Relaxed structures: Ga2AlAsSb2

In Ga2AlAsSb2, one Sb atom in 10 (next to 4 Ga) was replaced by Si, Se or Te. All runs used one cell of 30 atoms, in which the atoms and the lattice relaxed.

Ga2AlAsSb2 (C2), relaxed in r2SCAN (VASP):
{"group": "C2", "cell": {"a": 5.993, "b": 17.95, "c": 4.234, "beta": 134.94}, "sites": [["Al", "2a", 0, 0.3416, 0], ["As", "2b", 0, 0.4164, 0.5], ["Ga", "2a", 0, 0.6663, 0], ["Ga", "2a", 0, 0.9927, 0], ["Sb", "2b", 0, 0.0796, 0.5], ["Sb", "2b", 0, 0.7534, 0.5]]}

Ga2AlAsSb2 (started in C2), relaxed in PBE (VASP) (doubtful: it relaxed to a cell whose proportions differ from the given one's by over 8%):
{"group": "Imm2", "cell": {"a": 4.283, "b": 4.292, "c": 18.165}, "sites": [["Al", "2b", 0, 0.5, 0.6587], ["As", "2a", 0, 0, 0.084], ["Ga", "2b", 0, 0.5, 0.0074], ["Ga", "2b", 0, 0.5, 0.3334], ["Sb", "2a", 0, 0, 0.4203], ["Sb", "2a", 0, 0, 0.7462]]}

Ga2AlAsSb2 (started in C2), relaxed in PBE+D3 (CP2K):
{"group": "Imm2", "cell": {"a": 4.266, "b": 4.275, "c": 18.076}, "sites": [["Al", "2a", 0, 0, 0.6587], ["As", "2b", 0, 0.5, 0.0841], ["Ga", "2a", 0, 0, 0.0074], ["Ga", "2a", 0, 0, 0.3335], ["Sb", "2b", 0, 0.5, 0.4203], ["Sb", "2b", 0, 0.5, 0.7459]]}

Si substituting for Sb (next to 4 Ga) in Ga2AlAsSb2 (C2), 1 in 10, relaxed in r2SCAN (VASP):
30
Lattice="4.2219 8.4129 0 8.4384 -4.2038 0 -2.1083 6.3084 -8.9118" pbc="T T T"
Si 2.111 4.206 -7.51
Sb 6.291 4.213 -7.474
Sb 2.104 8.374 -7.501
Sb 6.339 8.452 -7.501
Sb 2.153 12.612 -7.474
Ga 0.182 4.202 -6.081
Ga 4.039 4.211 -6.081
Ga 8.428 4.2 -5.941
Ga 4.222 8.413 -5.941
Ga 8.454 8.422 -5.941
Sb 4.22 2.149 -4.422
Sb 8.44 2.061 -4.422
Sb 4.205 6.274 -4.424
Sb 8.441 6.311 -4.385
Sb 4.239 10.552 -4.424
Al 2.119 2.083 -2.818
Al 6.33 2.105 -2.817
Al 2.103 6.33 -2.818
Al 6.309 6.299 -2.817
Al 10.573 6.323 -2.817
As 2.127 -0.017 -1.464
As 6.305 0.002 -1.463
As 2.111 4.206 -1.491
As 6.355 4.207 -1.463
As 10.533 4.226 -1.464
Ga 8.435 0.012 -0.134
Ga 4.225 4.198 -0.134
Ga 4.222 8.413 -0.137
Ga 4.217 -0.161 -0.02
Ga 8.443 4.37 -0.02

Si substituting for Sb (next to 4 Ga) in Ga2AlAsSb2 (C2), 1 in 10, relaxed in PBE (VASP) (doubtful: it relaxed to a cell whose proportions differ from the given one's by over 8%):
30
Lattice="4.2746 8.5103 0 8.5433 -4.2522 0 -2.1343 6.3812 -9.0037" pbc="T T T"
Si 2.137 4.255 -7.588
Sb 2.131 8.47 -7.577
Sb 6.418 8.55 -7.577
Sb 6.37 4.261 -7.546
Sb 2.179 12.759 -7.546
Ga 0.189 4.251 -6.145
Ga 4.086 4.259 -6.145
Ga 8.536 4.248 -5.998
Ga 4.275 8.51 -5.998
Ga 8.557 8.52 -5.998
Sb 8.544 2.082 -4.461
Sb 4.274 2.176 -4.461
Sb 4.258 6.344 -4.464
Sb 4.292 10.676 -4.464
Sb 8.546 6.384 -4.422
Al 2.146 2.107 -2.853
Al 6.409 2.129 -2.85
Al 2.129 6.403 -2.853
Al 6.387 6.37 -2.85
Al 10.705 6.398 -2.85
As 2.154 -0.018 -1.485
As 6.382 0.003 -1.481
As 2.137 4.255 -1.513
As 6.436 4.255 -1.481
As 10.664 4.276 -1.485
Ga 8.541 0.01 -0.136
Ga 4.277 4.248 -0.136
Ga 4.275 8.51 -0.14
Ga 4.267 -0.166 -0.02
Ga 8.55 4.424 -0.02

Si substituting for Sb (next to 4 Ga) in Ga2AlAsSb2 (C2), 1 in 10, relaxed in PBE+D3 (CP2K):
30
Lattice="4.2578 8.4728 0 8.5107 -4.234 0 -2.1265 6.3534 -8.961" pbc="T T T"
Si 2.129 4.236 -7.55
Sb 6.342 4.244 -7.51
Sb 2.125 8.437 -7.544
Sb 6.391 8.509 -7.544
Sb 2.173 12.701 -7.51
Ga 0.189 4.229 -6.114
Ga 4.068 4.243 -6.114
Ga 8.506 4.237 -5.975
Ga 4.258 8.473 -5.971
Ga 8.52 8.475 -5.975
Sb 8.513 2.075 -4.439
Sb 4.256 2.164 -4.439
Sb 4.238 6.317 -4.435
Sb 8.513 6.356 -4.392
Sb 4.277 10.628 -4.435
Al 2.141 2.095 -2.841
Al 6.384 2.119 -2.844
Al 6.361 6.341 -2.838
Al 2.117 6.378 -2.841
Al 10.665 6.37 -2.838
As 2.147 -0.019 -1.476
As 6.352 0.004 -1.475
As 2.129 4.236 -1.51
As 6.416 4.235 -1.475
As 10.621 4.258 -1.476
Ga 8.507 0.006 -0.142
Ga 4.262 4.232 -0.142
Ga 4.258 8.473 -0.139
Ga 4.249 -0.162 -0.014
Ga 8.519 4.4 -0.014

Se substituting for Sb (next to 4 Ga) in Ga2AlAsSb2 (C2), 1 in 10, relaxed in r2SCAN (VASP):
30
Lattice="4.2399 8.4438 0 8.485 -4.2246 0 -2.1226 6.3342 -8.986" pbc="T T T"
Se 2.12 4.222 -7.57
Sb 6.322 4.241 -7.572
Sb 2.157 12.647 -7.572
Sb 2.093 8.406 -7.537
Sb 6.386 8.481 -7.537
Ga 0.045 4.218 -6.01
Ga 4.195 4.226 -6.01
Ga 8.439 4.221 -5.988
Ga 4.24 8.444 -6.01
Ga 8.526 8.442 -5.988
Sb 4.232 2.115 -4.43
Sb 8.493 2.104 -4.43
Sb 4.203 6.341 -4.437
Sb 8.482 6.332 -4.426
Sb 4.277 10.547 -4.437
Al 6.344 6.315 -2.867
Al 10.62 6.348 -2.867
Al 2.132 2.096 -2.819
Al 6.362 2.11 -2.84
Al 2.108 6.348 -2.819
As 2.111 -0.038 -1.492
As 6.364 -0.01 -1.494
As 2.12 4.222 -1.496
As 6.361 4.229 -1.494
As 10.614 4.257 -1.492
Ga 4.237 -0.035 -0.136
Ga 8.488 0.036 -0.142
Ga 4.237 4.183 -0.142
Ga 8.488 4.255 -0.136
Ga 4.24 8.444 -0.133

Se substituting for Sb (next to 4 Ga) in Ga2AlAsSb2 (C2), 1 in 10, relaxed in PBE (VASP) (doubtful: it relaxed to a cell whose proportions differ from the given one's by over 8%):
30
Lattice="4.2875 8.5518 0 8.5778 -4.2773 0 -2.1451 6.4146 -9.0973" pbc="T T T"
Se 2.144 4.276 -7.658
Sb 6.392 4.296 -7.667
Sb 2.183 12.808 -7.667
Sb 2.116 8.521 -7.627
Sb 6.459 8.583 -7.627
Ga 0.044 4.27 -6.078
Ga 4.244 4.281 -6.078
Ga 8.529 4.278 -6.057
Ga 8.624 8.549 -6.057
Ga 4.288 8.552 -6.078
Sb 4.278 2.141 -4.481
Sb 8.587 2.133 -4.481
Sb 4.25 6.424 -4.485
Sb 8.576 6.413 -4.475
Sb 4.325 10.68 -4.485
Al 2.157 2.122 -2.858
Al 6.433 2.137 -2.881
Al 2.131 6.43 -2.858
Al 6.417 6.396 -2.906
Al 10.736 6.43 -2.906
As 2.135 -0.038 -1.519
As 6.431 -0.009 -1.521
As 2.144 4.276 -1.526
As 6.434 4.284 -1.521
As 10.731 4.312 -1.519
Ga 4.282 -0.028 -0.135
Ga 8.581 0.035 -0.149
Ga 4.284 4.239 -0.149
Ga 8.583 4.302 -0.135
Ga 4.288 8.552 -0.135

Se substituting for Sb (next to 4 Ga) in Ga2AlAsSb2 (C2), 1 in 10, relaxed in PBE+D3 (CP2K):
30
Lattice="4.2678 8.5164 0 8.5345 -4.2576 0 -2.1333 6.387 -9.0504" pbc="T T T"
Se 2.134 4.258 -7.62
Sb 6.348 4.289 -7.626
Sb 2.108 8.477 -7.591
Sb 6.428 8.556 -7.591
Sb 2.188 12.743 -7.626
Ga 0.056 4.24 -6.04
Ga 4.212 4.276 -6.04
Ga 8.482 4.274 -6.033
Ga 4.268 8.516 -6.039
Ga 8.588 8.501 -6.033
Sb 4.256 2.131 -4.465
Sb 8.546 2.128 -4.465
Sb 4.226 6.401 -4.45
Sb 4.31 10.632 -4.45
Sb 8.535 6.388 -4.441
Al 6.401 2.129 -2.881
Al 6.384 6.371 -2.89
Al 10.687 6.404 -2.89
Al 2.155 2.11 -2.843
Al 2.113 6.406 -2.843
As 2.121 -0.039 -1.508
As 6.396 -0.005 -1.519
As 2.134 4.258 -1.522
As 6.406 4.264 -1.519
As 10.682 4.297 -1.508
Ga 8.536 0.044 -0.151
Ga 4.266 4.214 -0.151
Ga 4.259 -0.035 -0.139
Ga 8.543 4.293 -0.139
Ga 4.268 8.516 -0.115

Te substituting for Sb (next to 4 Ga) in Ga2AlAsSb2 (C2), 1 in 10, relaxed in r2SCAN (VASP):
30
Lattice="4.2911 8.4758 0 8.5812 -4.2374 0 -2.145 6.3566 -8.9538" pbc="T T T"
Te 2.146 4.238 -7.519
Sb 6.438 4.246 -7.548
Sb 2.137 8.474 -7.511
Sb 6.445 8.477 -7.511
Sb 2.144 12.705 -7.548
Ga 8.565 4.243 -5.981
Ga 4.291 8.476 -5.99
Ga 8.598 8.471 -5.981
Ga -0.076 4.236 -5.922
Ga 4.368 4.24 -5.922
Sb 4.285 2.101 -4.395
Sb 8.587 2.138 -4.395
Sb 4.278 6.378 -4.395
Sb 8.582 6.357 -4.407
Sb 4.304 10.573 -4.395
Al 2.149 2.12 -2.819
Al 6.436 2.119 -2.831
Al 2.142 6.356 -2.819
Al 6.438 6.354 -2.844
Al 10.726 6.361 -2.844
As 2.134 -0.013 -1.494
As 6.451 -0.006 -1.494
As 2.146 4.238 -1.489
As 6.422 4.244 -1.494
As 10.738 4.252 -1.494
Ga 8.589 0.017 -0.155
Ga 4.292 0.068 -0.208
Ga 4.283 4.222 -0.155
Ga 8.58 4.171 -0.208
Ga 4.291 8.476 -0.151

Te substituting for Sb (next to 4 Ga) in Ga2AlAsSb2 (C2), 1 in 10, relaxed in PBE (VASP) (doubtful: it relaxed to a cell whose proportions differ from the given one's by over 8%):
30
Lattice="4.3081 8.5995 0 8.6186 -4.301 0 -2.1553 6.4502 -9.1314" pbc="T T T"
Te 2.154 4.3 -7.67
Sb 6.459 4.308 -7.697
Sb 2.142 8.599 -7.662
Sb 6.474 8.6 -7.662
Sb 2.157 12.891 -7.697
Ga 8.597 4.305 -6.087
Ga 4.308 8.6 -6.1
Ga 8.638 8.593 -6.087
Ga -0.074 4.299 -6.024
Ga 4.382 4.3 -6.024
Sb 4.303 2.129 -4.482
Sb 8.624 2.17 -4.482
Sb 8.617 6.449 -4.497
Sb 4.295 6.473 -4.485
Sb 4.321 10.726 -4.485
Al 6.463 2.149 -2.893
Al 2.156 2.152 -2.878
Al 2.152 6.448 -2.878
Al 6.464 6.447 -2.907
Al 10.771 6.451 -2.907
As 2.14 -0.012 -1.542
As 6.477 -0.007 -1.544
As 2.154 4.3 -1.531
As 6.45 4.305 -1.544
As 10.787 4.311 -1.542
Ga 4.307 0.067 -0.201
Ga 8.619 4.231 -0.201
Ga 8.622 0.016 -0.147
Ga 4.305 4.283 -0.147
Ga 4.308 8.6 -0.139
